Crystal record: KScFe2O4 (P4/mmm)

This crystal was derived from NaScFe2O4 (P4/mmm; itself made from SrFeO2 by substitution) by replacing Na by K.

PBE: plane-wave DFT (VASP), gave the structure
PET-OMat-S: machine-learned potential, relaxed for itself
r2SCAN: meta-GGA DFT (VASP), at the PBE geometry

Computing times, on virtual CPUs of a shared server
Method | k-points | One run
PBE (VASP) | 9×9×6 | 4.5 min on 2 CPUs
r2SCAN (VASP) | 9×9×6 | 5.8 min on 4 CPUs
PET-OMat-S | n/a | under 1 s on 1 CPU
One run is the wall time to compute the 8-atom cell from scratch, at fixed geometry with those k-points, plus any analysis of its bands, orbitals and charges, which differs between methods.

A machine-learned potential finds that this structure, once disturbed, distorts and gains at least 59 meV per atom. The density of states is a broadened average over interpolated bands, and can be 20% or more from the value at the Fermi level itself. PBE often misses the gap of magnetic compounds like this one. Bulk KScFe2O4 was computed with parallel spins. At its relaxed geometry under PBE, one antiparallel start ends about 490 meV per magnetic atom higher, and no other order was tried.

The crystal is tetragonal (P4/mmm). Its primitive cell in fractional coordinates:
a, b, c = 3.826, 3.826, 7.027 Å; α, β, γ = 90°, 90°, 90°
O 0.5 0 0.8074
O 0 0.5 0.8074
O 0.5 0 0.1926
O 0 0.5 0.1926
K 0.5 0.5 0.5
Sc 0.5 0.5 0
Fe 0 0 0.8277
Fe 0 0 0.1723

Property | Method and value
Formation energy (eV/atom) | PBE gives −1.827
Spin moment per atom (μB) | PBE gives 0.77, r2SCAN gives 0.89
Volume per atom (Å³) | PBE gives 12.86, PET-OMat-S gives 13.62
Bulk modulus (GPa) | PET-OMat-S gives 72
Density of states at E_F (states/eV per atom) | PBE gives 0.43, r2SCAN gives 0.21

It has no band gap in PBE, and the states at the Fermi level are mainly Fe d.

At 0 K, PET-OMat-S finds it unstable, with imaginary vibration at the zone centre (down to 146i cm⁻¹).